Computed properties of PbSn2HgS4 (Cmmm)

This crystal was derived from PbSn2HgTe4 (P2/m) by rearranging the Sn and Pb atoms into a pattern of space group Cmmm, then replacing Te by S.

Method
We optimised the atoms and lattice with plane-wave r2SCAN in VASP, keeping the symmetry. For comparison we relaxed it with PBEsol (VASP) and the machine-learned potential PET-MAD-S 1.6.

Computing times, on virtual CPUs of a shared Intel Xeon server
Method | k-points | One run
r2SCAN (VASP) | 6×6×9 | not given
r2SCAN (GPAW) | 6×6×9 | 3.8 min on 8 CPUs
PBEsol (VASP) | 6×6×9 | not given
MGGAC (VASP) | 6×6×9 | not given
HSE06 (VASP) | 6×6×8 | not given
PET-MAD-S 1.6 | n/a | under 1 s on 1 CPU
One run is the wall time to compute the 8-atom cell from scratch, at fixed geometry with those k-points, plus any analysis of its bands, orbitals and charges, which differs between methods. HSE06 (VASP) takes its exact exchange from every second k-point along each axis.

A machine-learned potential finds that this structure, once disturbed, distorts and gains at least 17 meV per atom. The formation energy's elemental references include the S8 molecule. The density of states is a broadened average over interpolated bands, and can be 20% or more from the value at the Fermi level itself.

Properties
Property | r2SCAN | PBEsol | PET-MAD-S 1.6
Formation energy (eV/atom) | −0.369 | −0.368 | −0.412
Volume per atom (Å³) | 24.09 | 23.26 | 24.22
Bulk modulus (GPa) | n/a | n/a | 59
Density of states at E_F (states/eV per atom) | 0.13 | 0.16 | n/a

It has no band gap in r2SCAN. It has none in HSE06 either.

Stability
At 0 K, PET-MAD-S 1.6 finds it unstable, with imaginary vibration at the zone centre (down to 106i cm⁻¹).

Structure
data_PbSn2HgS4
_symmetry_space_group_name_H-M 'Cmmm'
_symmetry_Int_Tables_number 65
_cell_length_a 8.12
_cell_length_b 11.641
_cell_length_c 4.078
_cell_angle_alpha 90
_cell_angle_beta 90
_cell_angle_gamma 90
loop_
_atom_site_label
_atom_site_fract_x
_atom_site_fract_y
_atom_site_fract_z
Pb1 0 0.5 0.5
Sn1 0.25 0.25 0
S1 0.2362 0 0
S2 0 0.2479 0.5
Hg1 0 0 0.5